Relaxed structures: Sr3MgO

In Sr3MgO, one O atom in 8 was replaced by B or F. All runs used one cell of 40 atoms, in which the atoms and the lattice relaxed.

B substituting for O in Sr3MgO (Pm-3m), 1 in 8, relaxed in r2SCAN (VASP):
{"group": "Pm-3m", "cell": {"a": 10.731}, "sites": [["B", "1a", 0, 0, 0], ["Mg", "8g", 0.2514, 0.2514, 0.2514], ["O", "1b", 0.5, 0.5, 0.5], ["O", "3c", 0, 0.5, 0.5], ["O", "3d", 0, 0, 0.5], ["Sr", "6e", 0, 0, 0.2617], ["Sr", "6f", 0.2506, 0.5, 0.5], ["Sr", "12h", 0, 0.2525, 0.5]]}

B substituting for O in Sr3MgO (Pm-3m), 1 in 8, relaxed in PBEsol (VASP):
{"group": "Pm-3m", "cell": {"a": 10.596}, "sites": [["B", "1a", 0, 0, 0], ["Mg", "8g", 0.2514, 0.2514, 0.2514], ["O", "1b", 0.5, 0.5, 0.5], ["O", "3c", 0, 0.5, 0.5], ["O", "3d", 0, 0, 0.5], ["Sr", "6e", 0, 0, 0.2602], ["Sr", "6f", 0.2507, 0.5, 0.5], ["Sr", "12h", 0, 0.252, 0.5]]}

F substituting for O in Sr3MgO (Pm-3m), 1 in 8, relaxed in r2SCAN (VASP):
{"group": "Pm-3m", "cell": {"a": 10.661}, "sites": [["F", "1a", 0, 0, 0], ["Mg", "8g", 0.2491, 0.2491, 0.2491], ["O", "1b", 0.5, 0.5, 0.5], ["O", "3c", 0, 0.5, 0.5], ["O", "3d", 0, 0, 0.5], ["Sr", "6e", 0, 0, 0.2629], ["Sr", "6f", 0.2514, 0.5, 0.5], ["Sr", "12h", 0, 0.2534, 0.5]]}

F substituting for O in Sr3MgO (Pm-3m), 1 in 8, relaxed in PBEsol (VASP):
{"group": "Pm-3m", "cell": {"a": 10.536}, "sites": [["F", "1a", 0, 0, 0], ["Mg", "8g", 0.2493, 0.2493, 0.2493], ["O", "1b", 0.5, 0.5, 0.5], ["O", "3c", 0, 0.5, 0.5], ["O", "3d", 0, 0, 0.5], ["Sr", "6e", 0, 0, 0.2622], ["Sr", "6f", 0.2511, 0.5, 0.5], ["Sr", "12h", 0, 0.2531, 0.5]]}
